Relaxed structures: PbSn4Se5

In PbSn4Se5, every Se atom was replaced by S or Te. Each began in the structure of PbSn4Se5, and the atoms and the lattice relaxed within its symmetry.

PbSn4S5 (I4/mmm), held on the lattice of PbSn4Se5, relaxed in PBEsol (VASP):
{"group": "I4/mmm", "cell": {"a": 4.226, "c": 29.902}, "sites": [["Pb", "2a", 0, 0, 0], ["S", "2b", 0, 0, 0.5], ["S", "4e", 0, 0, 0.1035], ["S", "4e", 0, 0, 0.3057], ["Sn", "4e", 0, 0, 0.1953], ["Sn", "4e", 0, 0, 0.3977]]}
